Relaxed structures: Rb2LaReN4

Hydrostatic pressure was applied to Rb2LaReN4. The atoms and the lattice relaxed at each pressure.

Rb2LaReN4 (I-4), unstable to distortion according to a learned potential, relaxed in MS-B86bl (VASP):
{"group": "I-4", "cell": {"a": 6.339, "c": 9.035}, "sites": [["La", "2b", 0, 0, 0.5], ["N", "8g", 0.122, 0.2937, 0.3645], ["Rb", "2a", 0, 0, 0], ["Rb", "2d", 0, 0.5, 0.75], ["Re", "2c", 0, 0.5, 0.25]]}

Rb2LaReN4 (I-4), at 0.5 GPa, relaxed in HSE06 (VASP) (doubtful: two programs disagree under PBEsol):
{"group": "I-4", "cell": {"a": 6.281, "c": 8.736}, "sites": [["La", "2b", 0, 0, 0.5], ["N", "8g", 0.1284, 0.2975, 0.3662], ["Rb", "2a", 0, 0, 0], ["Rb", "2d", 0, 0.5, 0.75], ["Re", "2c", 0, 0.5, 0.25]]}

Rb2LaReN4 (I-4), at 0.5 GPa, relaxed in PBEsol (GPAW) (doubtful: two programs disagree under PBEsol):
{"group": "I-4", "cell": {"a": 6.281, "c": 8.401}, "sites": [["La", "2b", 0, 0, 0.5], ["N", "8g", 0.1339, 0.3005, 0.3701], ["Rb", "2a", 0, 0, 0], ["Rb", "2d", 0, 0.5, 0.75], ["Re", "2c", 0, 0.5, 0.25]]}

Rb2LaReN4 (I-4), at 0.5 GPa, relaxed in r2SCAN (VASP) (doubtful: two programs disagree under PBEsol):
{"group": "I-4", "cell": {"a": 6.366, "c": 8.379}, "sites": [["La", "2b", 0, 0, 0.5], ["N", "8g", 0.1314, 0.301, 0.3712], ["Rb", "2a", 0, 0, 0], ["Rb", "2d", 0, 0.5, 0.75], ["Re", "2c", 0, 0.5, 0.25]]}

Rb2LaReN4 (I-4), at 0.5 GPa, relaxed in MS-B86bl (VASP):
{"group": "I-4", "cell": {"a": 6.335, "c": 8.914}, "sites": [["La", "2b", 0, 0, 0.5], ["N", "8g", 0.1244, 0.2948, 0.3656], ["Rb", "2a", 0, 0, 0], ["Rb", "2d", 0, 0.5, 0.75], ["Re", "2c", 0, 0.5, 0.25]]}

Rb2LaReN4 (I-4), at 1 GPa, relaxed in HSE06 (VASP) (doubtful: two programs disagree under PBEsol):
{"group": "I-4", "cell": {"a": 6.286, "c": 8.608}, "sites": [["La", "2b", 0, 0, 0.5], ["N", "8g", 0.1301, 0.2987, 0.3675], ["Rb", "2a", 0, 0, 0], ["Rb", "2d", 0, 0.5, 0.75], ["Re", "2c", 0, 0.5, 0.25]]}

Rb2LaReN4 (I-4), at 1 GPa, relaxed in PBEsol (GPAW) (doubtful: two programs disagree under PBEsol):
{"group": "I-4", "cell": {"a": 6.29, "c": 8.259}, "sites": [["La", "2b", 0, 0, 0.5], ["N", "8g", 0.1354, 0.3018, 0.3717], ["Rb", "2a", 0, 0, 0], ["Rb", "2d", 0, 0.5, 0.75], ["Re", "2c", 0, 0.5, 0.25]]}

Rb2LaReN4 (I-4), at 1 GPa, relaxed in r2SCAN (VASP) (doubtful: two programs disagree under PBEsol):
{"group": "I-4", "cell": {"a": 6.368, "c": 8.264}, "sites": [["La", "2b", 0, 0, 0.5], ["N", "8g", 0.133, 0.302, 0.3725], ["Rb", "2a", 0, 0, 0], ["Rb", "2d", 0, 0.5, 0.75], ["Re", "2c", 0, 0.5, 0.25]]}

Rb2LaReN4 (I-4), at 1 GPa, relaxed in MS-B86bl (VASP):
{"group": "I-4", "cell": {"a": 6.334, "c": 8.788}, "sites": [["La", "2b", 0, 0, 0.5], ["N", "8g", 0.1265, 0.2959, 0.3668], ["Rb", "2a", 0, 0, 0], ["Rb", "2d", 0, 0.5, 0.75], ["Re", "2c", 0, 0.5, 0.25]]}
